Relaxed structures: K2CaZrS4

In K2CaZrS4, every Zr atom was replaced by Ti, Sn or Hf. Each began in the structure of K2CaZrS4, and the atoms and the lattice relaxed within its symmetry.

K2CaZrS4 (P2/m), relaxed in optB86b-vdW (VASP):
{"group": "P2/m", "cell": {"a": 6.884, "b": 3.913, "c": 7.56, "beta": 107.01}, "sites": [["Ca", "1f", 0, 0.5, 0.5], ["K", "1a", 0, 0, 0], ["K", "1e", 0.5, 0.5, 0], ["S", "2m", 0.2588, 0, 0.7014], ["S", "2n", 0.2855, 0.5, 0.3016], ["Zr", "1g", 0.5, 0, 0.5]]}

K2CaZrS4 (P2/m), relaxed in BEEF-vdW (VASP):
{"group": "P2/m", "cell": {"a": 6.993, "b": 3.974, "c": 7.685, "beta": 107.03}, "sites": [["Ca", "1f", 0, 0.5, 0.5], ["K", "1a", 0, 0, 0], ["K", "1e", 0.5, 0.5, 0], ["S", "2m", 0.2602, 0, 0.6979], ["S", "2n", 0.288, 0.5, 0.3046], ["Zr", "1g", 0.5, 0, 0.5]]}

K2CaZrS4 (P2/m), relaxed in r2SCAN+D3(BJ)-ATM (our DFT code):
{"group": "P2/m", "cell": {"a": 6.898, "b": 3.921, "c": 7.555, "beta": 107.08}, "sites": [["Ca", "1f", 0, 0.5, 0.5], ["K", "1a", 0, 0, 0], ["K", "1e", 0.5, 0.5, 0], ["S", "2m", 0.2595, 0, 0.701], ["S", "2n", 0.286, 0.5, 0.3018], ["Zr", "1g", 0.5, 0, 0.5]]}

K2CaZrS4 (P2/m), relaxed in sX-LDA (VASP):
{"group": "P2/m", "cell": {"a": 6.836, "b": 3.882, "c": 7.471, "beta": 107.12}, "sites": [["Ca", "1f", 0, 0.5, 0.5], ["K", "1a", 0, 0, 0], ["K", "1e", 0.5, 0.5, 0], ["S", "2m", 0.26, 0, 0.7018], ["S", "2n", 0.2861, 0.5, 0.3013], ["Zr", "1g", 0.5, 0, 0.5]]}

K2CaZrS4 (P2/m), relaxed in vdW-DF2 (SIESTA):
{"group": "P2/m", "cell": {"a": 7.072, "b": 4.035, "c": 7.719, "beta": 107.21}, "sites": [["Ca", "1f", 0, 0.5, 0.5], ["K", "1a", 0, 0, 0], ["K", "1e", 0.5, 0.5, 0], ["S", "2m", 0.2595, 0, 0.7002], ["S", "2n", 0.2851, 0.5, 0.3014], ["Zr", "1g", 0.5, 0, 0.5]]}

K2CaTiS4 (P2/m), unstable to distortion according to a learned potential, relaxed in PBEsol (our DFT code):
{"group": "P2/m", "cell": {"a": 6.745, "b": 3.783, "c": 7.466, "beta": 106.54}, "sites": [["Ca", "1f", 0, 0.5, 0.5], ["K", "1a", 0, 0, 0], ["K", "1e", 0.5, 0.5, 0], ["S", "2m", 0.2695, 0, 0.6958], ["S", "2n", 0.2968, 0.5, 0.3109], ["Ti", "1g", 0.5, 0, 0.5]]}

K2CaTiS4 (P2/m), unstable to distortion according to a learned potential, relaxed in r2SCAN (our DFT code):
{"group": "P2/m", "cell": {"a": 6.813, "b": 3.834, "c": 7.54, "beta": 106.63}, "sites": [["Ca", "1f", 0, 0.5, 0.5], ["K", "1a", 0, 0, 0], ["K", "1e", 0.5, 0.5, 0], ["S", "2m", 0.2697, 0, 0.6946], ["S", "2n", 0.2963, 0.5, 0.311], ["Ti", "1g", 0.5, 0, 0.5]]}

K2CaTiS4 (P2/m), unstable to distortion according to a learned potential, relaxed in BEEF-vdW (VASP):
{"group": "P2/m", "cell": {"a": 6.872, "b": 3.877, "c": 7.623, "beta": 106.61}, "sites": [["Ca", "1f", 0, 0.5, 0.5], ["K", "1a", 0, 0, 0], ["K", "1e", 0.5, 0.5, 0], ["S", "2m", 0.2696, 0, 0.6931], ["S", "2n", 0.2966, 0.5, 0.312], ["Ti", "1g", 0.5, 0, 0.5]]}

K2CaTiS4 (P2/m), unstable to distortion according to a learned potential, relaxed in r2SCAN+D3(BJ)-ATM (our DFT code):
{"group": "P2/m", "cell": {"a": 6.776, "b": 3.812, "c": 7.495, "beta": 106.58}, "sites": [["Ca", "1f", 0, 0.5, 0.5], ["K", "1a", 0, 0, 0], ["K", "1e", 0.5, 0.5, 0], ["S", "2m", 0.2693, 0, 0.696], ["S", "2n", 0.2957, 0.5, 0.31], ["Ti", "1g", 0.5, 0, 0.5]]}

K2CaTiS4 (P2/m), unstable to distortion according to a learned potential, relaxed in vdW-DF2 (SIESTA):
{"group": "P2/m", "cell": {"a": 6.95, "b": 3.945, "c": 7.664, "beta": 106.83}, "sites": [["Ca", "1f", 0, 0.5, 0.5], ["K", "1a", 0, 0, 0], ["K", "1e", 0.5, 0.5, 0], ["S", "2m", 0.2684, 0, 0.6954], ["S", "2n", 0.293, 0.5, 0.3082], ["Ti", "1g", 0.5, 0, 0.5]]}

K2CaSnS4 (P2/m), relaxed in PBEsol (our DFT code):
{"group": "P2/m", "cell": {"a": 6.884, "b": 3.952, "c": 7.573, "beta": 107.17}, "sites": [["Ca", "1f", 0, 0.5, 0.5], ["K", "1a", 0, 0, 0], ["K", "1e", 0.5, 0.5, 0], ["S", "2m", 0.2611, 0, 0.6984], ["S", "2n", 0.2816, 0.5, 0.2993], ["Sn", "1g", 0.5, 0, 0.5]]}

K2CaSnS4 (P2/m), relaxed in r2SCAN (our DFT code):
{"group": "P2/m", "cell": {"a": 6.935, "b": 3.985, "c": 7.634, "beta": 107.13}, "sites": [["Ca", "1f", 0, 0.5, 0.5], ["K", "1a", 0, 0, 0], ["K", "1e", 0.5, 0.5, 0], ["S", "2m", 0.2625, 0, 0.6972], ["S", "2n", 0.2827, 0.5, 0.3003], ["Sn", "1g", 0.5, 0, 0.5]]}

K2CaSnS4 (P2/m), relaxed in BEEF-vdW (VASP):
{"group": "P2/m", "cell": {"a": 7.011, "b": 4.053, "c": 7.726, "beta": 107.15}, "sites": [["Ca", "1f", 0, 0.5, 0.5], ["K", "1a", 0, 0, 0], ["K", "1e", 0.5, 0.5, 0], ["S", "2m", 0.2609, 0, 0.6963], ["S", "2n", 0.281, 0.5, 0.2999], ["Sn", "1g", 0.5, 0, 0.5]]}

K2CaSnS4 (P2/m), relaxed in r2SCAN+D3(BJ)-ATM (our DFT code):
{"group": "P2/m", "cell": {"a": 6.898, "b": 3.962, "c": 7.586, "beta": 107.1}, "sites": [["Ca", "1f", 0, 0.5, 0.5], ["K", "1a", 0, 0, 0], ["K", "1e", 0.5, 0.5, 0], ["S", "2m", 0.2619, 0, 0.6987], ["S", "2n", 0.2821, 0.5, 0.2993], ["Sn", "1g", 0.5, 0, 0.5]]}

K2CaSnS4 (P2/m), relaxed in vdW-DF2 (SIESTA):
{"group": "P2/m", "cell": {"a": 7.126, "b": 4.165, "c": 7.777, "beta": 107.4}, "sites": [["Ca", "1f", 0, 0.5, 0.5], ["K", "1a", 0, 0, 0], ["K", "1e", 0.5, 0.5, 0], ["S", "2m", 0.2546, 0, 0.702], ["S", "2n", 0.2724, 0.5, 0.2925], ["Sn", "1g", 0.5, 0, 0.5]]}

K2CaHfS4 (P2/m), relaxed in PBEsol (our DFT code):
{"group": "P2/m", "cell": {"a": 6.851, "b": 3.869, "c": 7.523, "beta": 106.93}, "sites": [["Ca", "1f", 0, 0.5, 0.5], ["Hf", "1g", 0.5, 0, 0.5], ["K", "1a", 0, 0, 0], ["K", "1e", 0.5, 0.5, 0], ["S", "2m", 0.261, 0, 0.6999], ["S", "2n", 0.2886, 0.5, 0.3038]]}

K2CaHfS4 (P2/m), relaxed in r2SCAN (our DFT code):
{"group": "P2/m", "cell": {"a": 6.92, "b": 3.913, "c": 7.594, "beta": 106.96}, "sites": [["Ca", "1f", 0, 0.5, 0.5], ["Hf", "1g", 0.5, 0, 0.5], ["K", "1a", 0, 0, 0], ["K", "1e", 0.5, 0.5, 0], ["S", "2m", 0.2615, 0, 0.6988], ["S", "2n", 0.2891, 0.5, 0.3046]]}

K2CaHfS4 (P2/m), relaxed in optB86b-vdW (VASP):
{"group": "P2/m", "cell": {"a": 6.869, "b": 3.886, "c": 7.551, "beta": 106.88}, "sites": [["Ca", "1f", 0, 0.5, 0.5], ["Hf", "1g", 0.5, 0, 0.5], ["K", "1a", 0, 0, 0], ["K", "1e", 0.5, 0.5, 0], ["S", "2m", 0.2605, 0, 0.7005], ["S", "2n", 0.2878, 0.5, 0.3033]]}

K2CaHfS4 (P2/m), relaxed in BEEF-vdW (VASP):
{"group": "P2/m", "cell": {"a": 6.977, "b": 3.944, "c": 7.676, "beta": 106.9}, "sites": [["Ca", "1f", 0, 0.5, 0.5], ["Hf", "1g", 0.5, 0, 0.5], ["K", "1a", 0, 0, 0], ["K", "1e", 0.5, 0.5, 0], ["S", "2m", 0.2619, 0, 0.697], ["S", "2n", 0.2904, 0.5, 0.3063]]}

K2CaHfS4 (P2/m), relaxed in r2SCAN+D3(BJ)-ATM (our DFT code):
{"group": "P2/m", "cell": {"a": 6.883, "b": 3.893, "c": 7.548, "beta": 106.95}, "sites": [["Ca", "1f", 0, 0.5, 0.5], ["Hf", "1g", 0.5, 0, 0.5], ["K", "1a", 0, 0, 0], ["K", "1e", 0.5, 0.5, 0], ["S", "2m", 0.2612, 0, 0.7001], ["S", "2n", 0.2883, 0.5, 0.3035]]}

K2CaHfS4 (P2/m), relaxed in sX-LDA (VASP):
{"group": "P2/m", "cell": {"a": 6.805, "b": 3.839, "c": 7.454, "beta": 106.92}, "sites": [["Ca", "1f", 0, 0.5, 0.5], ["Hf", "1g", 0.5, 0, 0.5], ["K", "1a", 0, 0, 0], ["K", "1e", 0.5, 0.5, 0], ["S", "2m", 0.2631, 0, 0.7002], ["S", "2n", 0.2898, 0.5, 0.3042]]}

K2CaHfS4 (P2/m), relaxed in vdW-DF2 (SIESTA):
{"group": "P2/m", "cell": {"a": 7.048, "b": 4.007, "c": 7.704, "beta": 107.12}, "sites": [["Ca", "1f", 0, 0.5, 0.5], ["Hf", "1g", 0.5, 0, 0.5], ["K", "1a", 0, 0, 0], ["K", "1e", 0.5, 0.5, 0], ["S", "2m", 0.2615, 0, 0.6991], ["S", "2n", 0.2878, 0.5, 0.3034]]}
